Orthorhombic IrSbFe2O6 from first principles

The starting structure is that of Cd2BiAsO6 (Cmc21), with Cd replaced by Fe, As replaced by Sb, and Bi replaced by Ir.

VASP relaxed the atoms and the lattice in PBE+U, with PBE PAW potentials (O, Fe_pv, Sb, Ir), a 520 eV cutoff, Gaussian smearing of 0.05 eV, U = 5.3 eV on Fe d and 3×3×4 k-points along the computed cell's own vectors. r2SCAN was run once at that geometry, with no U, from the same starting spins. The spins are collinear and spin–orbit coupling is left out, so no moment has an orbital part. An atom's moment is the part within a sphere round it, so the atoms' moments needn't add up to the cell's. In a test, such moments on V to Ni lay typically 0.2 to 0.4 μB from measured ordered moments. In a test, a search of spin orders like the one below ended with antiparallel spins for three in four known antiferromagnets, and with parallel ones for seven in eight ferromagnets.

Computing times, on virtual CPUs of a shared server
Method | k-points | Work | Runs | Total CPU time
PBE+U (VASP) | 3×3×4 | 1 cell of 20 atoms, relaxed | 8 | 10 h
r2SCAN (VASP) | 3×3×4 | 1 cell of 20 atoms, fixed geometry | 1 | 57 min
A total includes any relaxation, mostly from another method's geometry, and further runs for band edges, spin states, other properties or references, whose cells and meshes can differ.

The atoms moved far, or the cell changed much in shape, as it relaxed. So its bonds may not be those of the starting structure. In a metal, r2SCAN tends to overstate moments. The PBE+U formation energy is against the pure elements, each relaxed by the same method but with no U on Fe. It includes the fitted corrections of Wang et al. (2021) that the Materials Project uses: −0.687 eV for each O and −2.256 eV for each Fe. In a test on known compounds, such values lay typically 0.05 eV per atom from measured enthalpies, and over 0.18 in one case of ten. It doesn't show whether the crystal is stable against other compounds.

The crystal is orthorhombic (Cmc21). Its 20-atom cell in extended XYZ format, in Å:
20
Lattice="4.4126 -6.7946 0 4.4126 6.7946 0 0 0 5.5035" pbc="T T T"
O 1.264 0.638 2.76
O 2.819 -3.393 3.954
O 1.264 -0.638 0.008
O 7.561 0.638 2.76
O 7.561 -0.638 0.008
O 4.413 1.15 1.744
O 4.413 -2.326 1.351
O 6.006 3.393 1.202
O 2.819 3.393 1.202
O 4.413 -1.15 4.495
O 4.413 2.326 4.103
O 6.006 -3.393 3.954
Fe 2.733 2.021 2.882
Fe 6.092 2.021 2.882
Fe 6.092 -2.021 0.131
Fe 2.733 -2.021 0.131
Sb 4.413 -2.598 3.238
Sb 4.413 2.598 0.486
Ir 4.413 6.784 4.131
Ir 4.413 -6.784 1.379

Spin moments in μB, in the same order of atoms:
PBE+U: −0.06 0.04 −0.06 −0.06 −0.06 0.04 0.02 0.04 0.04 0.04 0.02 0.04 3.73 3.73 3.73 3.73 0.01 0.01 −0.24 −0.24
r2SCAN: 0.11 0.10 0.11 0.11 0.11 0.10 0.05 0.10 0.10 0.10 0.05 0.10 3.78 3.78 3.78 3.78 −0.01 −0.01 0.16 0.16

Property | Method and value
Net spin moment of the 20-atom cell | PBE+U gives 15.00 μB, r2SCAN gives 17.06 μB
Formation energy | PBE+U gives −1.310 eV/atom
Volume | PBE+U gives 16.50 Å³ per atom

In PBE+U the state given has parallel spins, and no gap or one of under 0.1 eV. Its spins started with sizes of 5 μB on Fe and 1 μB on Ir. The crystal was first relaxed from a start with parallel spins, and two other patterns of signs were then tried at that geometry. The first state is the one given. The nearest other had antiparallel spins that cancel, and lay 5 meV per atom of Fe above it. So small a difference leaves the true order open. The relaxation kept the symmetry of the atoms and their starting spins. Any distortions of under 0.02 Å were then averaged out. r2SCAN reached another spin state than PBE+U did.